Relaxed structures: In2GaAs3

In In2GaAs3, one As atom in 12 (site 3 of 6) was replaced by C, S or Sn. All runs used one cell of 24 atoms, in which the atoms and the lattice relaxed.

C substituting for As (site 3 of 6) in In2GaAs3 (Pm), 1 in 12, relaxed in r2SCAN:
24
Lattice="0 -8.2869 0 -7.1569 -4.1435 0.0084 0.0118 4.1435 -10.2408" pbc="T T T"
As -3.548 -2.041 -10.182
As -3.548 2.041 -10.182
As -7.113 -8.287 -9.982
As -0.017 0 -10.018
Ga -6.807 -8.287 -7.483
In -3.723 -6.487 -7.546
In -3.723 -1.8 -7.546
Ga -0.024 0 -7.545
C -4.877 -8.287 -6.852
As -4.825 -4.143 -6.899
As -1.108 -2.1 -6.807
As -1.108 2.1 -6.807
In -4.8 -8.287 -4.636
Ga -1.161 -6.254 -4.363
Ga -1.161 -2.033 -4.363
In -4.807 -4.143 -4.3
As -2.261 -4.143 -3.586
As -2.337 0 -3.537
As -6.052 -10.302 -3.441
As -6.052 -6.271 -3.441
In -2.347 -4.143 -0.983
In -2.346 -8.287 -0.867
In -5.992 -10.347 -0.831
In -5.992 -6.227 -0.831

C substituting for As (site 3 of 6) in In2GaAs3 (Pm), 1 in 12, relaxed in PBEsol:
24
Lattice="0 -8.256 0 -7.1279 -4.128 0.0079 0.011 4.128 -10.207" pbc="T T T"
As -3.532 -2.03 -10.143
As -3.532 2.03 -10.143
As -0.019 0 -9.981
As -7.085 -8.256 -9.946
Ga -6.775 -8.256 -7.455
In -3.709 -6.467 -7.518
In -3.709 -1.789 -7.518
Ga -0.028 0 -7.514
As -4.8 -4.128 -6.884
C -4.852 -8.256 -6.828
As -1.108 -2.099 -6.791
As -1.108 2.099 -6.791
In -4.778 -8.256 -4.623
Ga -1.159 -6.234 -4.35
Ga -1.159 -2.022 -4.35
In -4.79 -4.128 -4.289
As -2.253 -4.128 -3.582
As -2.333 0 -3.521
As -6.026 -10.26 -3.43
As -6.026 -6.252 -3.43
In -2.335 -4.128 -0.989
In -2.337 -8.256 -0.862
In -5.968 -10.308 -0.83
In -5.968 -6.204 -0.83

S substituting for As (site 3 of 6) in In2GaAs3 (Pm), 1 in 12, relaxed in r2SCAN:
24
Lattice="0 -8.435 0 -7.3556 -4.2175 -0.0033 -0.0047 4.2175 -10.3057" pbc="T T T"
As -0.016 -4.218 -10.122
As -0.036 0 -10.122
In -3.631 -6.309 -7.731
Ga -0.035 -4.218 -7.659
In -3.631 -2.126 -7.731
Ga -0.019 0 -7.663
S -5.028 -8.435 -6.915
As -5.021 -4.218 -6.901
As -1.117 -2.101 -6.82
As -1.117 2.101 -6.82
In -4.914 -8.435 -4.271
Ga -1.21 -6.325 -4.343
In -4.911 -4.218 -4.271
Ga -1.21 -2.11 -4.343
As -2.337 -4.218 -3.594
As -2.344 0 -3.593
As -6.258 -10.542 -3.457
As -6.258 -6.328 -3.457
In -2.398 -4.218 -0.951
In -2.41 -8.435 -0.92
In -6.178 -10.534 -0.809
In -6.178 -6.336 -0.809
As -3.677 -6.311 -0.047
As -3.677 -2.124 -0.047

S substituting for As (site 3 of 6) in In2GaAs3 (Pm), 1 in 12, relaxed in PBEsol:
24
Lattice="0 -8.4077 0 -7.3294 -4.2039 -0.0051 -0.0072 4.2039 -10.2713" pbc="T T T"
As -0.016 -4.204 -10.092
As -0.038 0 -10.09
In -3.621 -6.29 -7.706
In -3.621 -2.118 -7.706
Ga -0.031 -4.204 -7.632
Ga -0.024 0 -7.636
S -5.007 -8.408 -6.894
As -5.006 -4.204 -6.876
As -1.116 -2.094 -6.797
As -1.116 2.094 -6.797
In -4.897 -8.408 -4.263
Ga -1.21 -6.306 -4.326
In -4.894 -4.204 -4.254
Ga -1.21 -2.102 -4.326
As -2.331 -4.204 -3.584
As -2.338 0 -3.576
As -6.237 -10.508 -3.448
As -6.237 -6.308 -3.448
In -2.387 -4.204 -0.952
In -2.402 -8.408 -0.912
In -6.155 -10.498 -0.811
In -6.155 -6.318 -0.811
As -3.663 -6.288 -0.048
As -3.663 -2.12 -0.048

Sn substituting for As (site 3 of 6) in In2GaAs3 (Pm), 1 in 12, relaxed in r2SCAN:
24
Lattice="0 -8.3742 0 -7.4003 -4.1871 0.0325 0.0459 4.1871 -10.4477" pbc="T T T"
As -0.036 -4.187 -10.235
As 0.006 0 -10.24
In -3.558 -6.245 -7.914
In -3.558 -2.129 -7.914
Ga -0.076 -4.187 -7.792
Ga 0.03 0 -7.768
As -4.992 -4.187 -6.978
Sn -5.028 -8.374 -6.94
As -1.099 -2.092 -6.906
As -1.099 2.092 -6.906
Ga -1.175 -6.277 -4.409
Ga -1.175 -2.097 -4.409
In -4.932 -4.187 -4.319
In -4.949 -8.374 -4.218
As -2.337 -4.187 -3.619
As -2.326 0 -3.644
As -6.292 -10.488 -3.379
As -6.292 -6.26 -3.379
In -2.384 -8.374 -1.032
In -2.414 -4.187 -0.951
In -6.226 -10.487 -0.737
In -6.226 -6.261 -0.737
As -3.679 -6.311 -0.087
As -3.679 -2.063 -0.087

Sn substituting for As (site 3 of 6) in In2GaAs3 (Pm), 1 in 12, relaxed in PBEsol:
24
Lattice="0 -8.3468 0 -7.3758 -4.1734 0.0389 0.0548 4.1734 -10.4248" pbc="T T T"
As -0.023 -4.173 -10.21
As 0.015 0 -10.22
In -3.539 -6.223 -7.896
In -3.539 -2.124 -7.896
Ga -0.083 -4.173 -7.772
Ga 0.037 0 -7.752
As -4.965 -4.173 -6.956
Sn -5.006 -8.347 -6.918
As -1.09 -2.082 -6.887
As -1.09 2.082 -6.887
Ga -1.17 -6.254 -4.397
Ga -1.17 -2.092 -4.397
In -4.908 -4.173 -4.307
In -4.935 -8.347 -4.197
As -2.327 -4.173 -3.606
As -2.319 0 -3.642
As -6.266 -10.458 -3.364
As -6.266 -6.235 -3.364
In -2.369 -8.347 -1.038
In -2.406 -4.173 -0.948
In -6.204 -10.452 -0.73
In -6.204 -6.242 -0.73
As -3.663 -6.294 -0.084
As -3.663 -2.053 -0.084
